Relaxed structures: Na4WO5

In Na4WO5, every Na atom was replaced by Li or K. Each began in the structure of Na4WO5, and the atoms and the lattice relaxed within its symmetry.

Na4WO5 (I4), relaxed in AM05 (VASP):
{"group": "I4", "cell": {"a": 7.195, "c": 5.01}, "sites": [["Na", "8c", 0.0956, 0.3027, 0.0029], ["O", "2a", 0, 0, 0.0945], ["O", "8c", 0.0783, 0.2465, 0.5346], ["W", "2a", 0, 0, 0.4566]]}

Li4WO5 (I4), relaxed in HSE06 (our DFT code):
{"group": "I4", "cell": {"a": 6.601, "c": 4.093}, "sites": [["Li", "8c", 0.1065, 0.3156, 0.0182], ["O", "2a", 0, 0, 0.0299], ["O", "8c", 0.0853, 0.27, 0.5307], ["W", "2a", 0, 0, 0.4754]]}

Li4WO5 (I4), relaxed in PBEsol (our DFT code):
{"group": "I4", "cell": {"a": 6.557, "c": 4.092}, "sites": [["Li", "8c", 0.1019, 0.3152, 0.0193], ["O", "2a", 0, 0, 0.0266], ["O", "8c", 0.0875, 0.2734, 0.5298], ["W", "2a", 0, 0, 0.4776]]}

Li4WO5 (I4), relaxed in r2SCAN (our DFT code):
{"group": "I4", "cell": {"a": 6.548, "c": 4.121}, "sites": [["Li", "8c", 0.1007, 0.3154, 0.0179], ["O", "2a", 0, 0, 0.0306], ["O", "8c", 0.0871, 0.2732, 0.5307], ["W", "2a", 0, 0, 0.4759]]}

Li4WO5 (I4), relaxed in AM05 (VASP):
{"group": "I4", "cell": {"a": 6.626, "c": 4.094}, "sites": [["Li", "8c", 0.1058, 0.3147, 0.0198], ["O", "2a", 0, 0, 0.0251], ["O", "8c", 0.0866, 0.2716, 0.5298], ["W", "2a", 0, 0, 0.4772]]}

K4WO5 (I4), relaxed in PBEsol (our DFT code):
{"group": "I4", "cell": {"a": 7.993, "c": 5.468}, "sites": [["K", "8c", 0.1036, 0.2994, 0.0054], ["O", "2a", 0, 0, 0.1235], ["O", "8c", 0.0711, 0.2212, 0.5258], ["W", "2a", 0, 0, 0.4525]]}

K4WO5 (I4), relaxed in r2SCAN (our DFT code):
{"group": "I4", "cell": {"a": 7.974, "c": 5.52}, "sites": [["K", "8c", 0.0976, 0.3013, 0.0039], ["O", "2a", 0, 0, 0.1279], ["O", "8c", 0.0729, 0.221, 0.526], ["W", "2a", 0, 0, 0.4532]]}

K4WO5 (I4), relaxed in AM05 (VASP):
{"group": "I4", "cell": {"a": 8.093, "c": 5.553}, "sites": [["K", "8c", 0.108, 0.2973, 0.0043], ["O", "2a", 0, 0, 0.1263], ["O", "8c", 0.0687, 0.2194, 0.5263], ["W", "2a", 0, 0, 0.4521]]}
